Crystal record: Sr2SnPbO6 (Fm-3m)

This crystal was modelled from BaSnO3 (Pm-3m) by replacing 50% of the Sn by Pb in an ordered pattern, then replacing Ba by Sr.

GPAW relaxed the cell in PBEsol, with GPAW's PBE PAW data sets, plane waves to 800 eV, Gaussian smearing of 0.02 eV. That geometry also served for mBJ (VASP). A copy was also relaxed with the machine-learned potential MACE-MPA-0.

Computing times, on virtual CPUs of a shared server
Method | k-points | One run
PBEsol (GPAW) | 6×6×6 | 4.6 min on 2 CPUs
mBJ (VASP) | 6×6×6 | not given
MACE-MPA-0 | n/a | under 1 s on 1 CPU
One run is the wall time to compute the 10-atom cell from scratch, at fixed geometry with those k-points, plus any analysis of its bands, orbitals and charges, which differs between methods.

A machine-learned potential finds that this structure, once disturbed, distorts and gains at least 79 meV per atom. Spin-orbit coupling is left out of the properties listed below, though the crystal holds Pb.

The crystal is cubic (Fm-3m). Its primitive cell in extended XYZ format, in Å:
10
Lattice="-4.1372 -2.9254 2.9254 -4.1372 2.9254 2.9254 -4.1372 2.9254 -2.9254" pbc="T T T"
O -8.274 1.493 1.493
O -4.137 1.433 1.433
O -2.111 0 0
O -6.163 0 0
O -4.137 1.433 -1.433
O -4.137 -1.433 1.433
Pb 0 0 0
Sn -4.137 0 0
Sr -6.206 2.925 0
Sr -6.206 0 2.925

Sn has 6 O at 2.03 Å; Pb has 6 O at 2.11 Å.

Method | Band gap (eV) | Formation energy (eV/atom) | Volume per atom (Å³) | Bulk modulus (GPa)
PBEsol | 0.00 | −1.980 | 14.16 | n/a
mBJ | 1.48 | n/a | n/a | n/a
MACE-MPA-0 | n/a | −2.047 | 14.84 | 129

It has no band gap in PBEsol.

At 0 K, MACE-MPA-0 finds it unstable, with imaginary vibration at the zone centre (down to 193i cm⁻¹).